Relaxed structures: CeO2

In CeO2, one O atom in 16 was replaced by N, F or P. All runs used one cell of 24 atoms, in which the atoms and the lattice relaxed.

N substituting for O in CeO2 (Fm-3m), 1 in 16, spin-polarized, relaxed in PBEsol (VASP):
{"group": "F-43m", "cell": {"a": 10.811}, "sites": [["Ce", "16e", 0.1252, 0.1252, 0.6252], ["Ce", "16e", 0.1254, 0.1254, 0.1254], ["N", "4a", 0, 0, 0], ["O", "4b", 0, 0, 0.5], ["O", "4c", 0.25, 0.25, 0.25], ["O", "4d", 0.25, 0.25, 0.75], ["O", "24f", 0, 0, 0.2502], ["O", "24g", 0.0007, 0.25, 0.75]]}

F substituting for O in CeO2 (Fm-3m), 1 in 16, spin-polarized, relaxed in PBEsol (VASP):
{"group": "F-43m", "cell": {"a": 10.84}, "sites": [["Ce", "16e", 0.125, 0.125, 0.625], ["Ce", "16e", 0.1283, 0.1283, 0.1283], ["F", "4a", 0, 0, 0], ["O", "4b", 0, 0, 0.5], ["O", "4c", 0.25, 0.25, 0.25], ["O", "4d", 0.25, 0.25, 0.75], ["O", "24f", 0, 0, 0.246], ["O", "24g", 0.0019, 0.25, 0.25]]}

P substituting for O in CeO2 (Fm-3m), 1 in 16, spin-polarized, relaxed in PBEsol (VASP):
{"group": "F-43m", "cell": {"a": 10.974}, "sites": [["Ce", "16e", 0.1244, 0.1244, 0.6244], ["Ce", "16e", 0.1327, 0.1327, 0.1327], ["O", "4b", 0, 0, 0.5], ["O", "4c", 0.25, 0.25, 0.25], ["O", "4d", 0.25, 0.25, 0.75], ["O", "24f", 0, 0, 0.2535], ["O", "24g", 0.0032, 0.25, 0.25], ["P", "4a", 0, 0, 0]]}

P substituting for O in CeO2 (Fm-3m), 1 in 16, spin-polarized, relaxed in r2SCAN+rVV10 (VASP):
{"group": "F-43m", "cell": {"a": 11.031}, "sites": [["Ce", "16e", 0.1243, 0.1243, 0.6243], ["Ce", "16e", 0.1329, 0.1329, 0.1329], ["O", "4b", 0, 0, 0.5], ["O", "4c", 0.25, 0.25, 0.25], ["O", "4d", 0.25, 0.25, 0.75], ["O", "24f", 0, 0, 0.2544], ["O", "24g", 0.0034, 0.25, 0.25], ["P", "4a", 0, 0, 0]]}
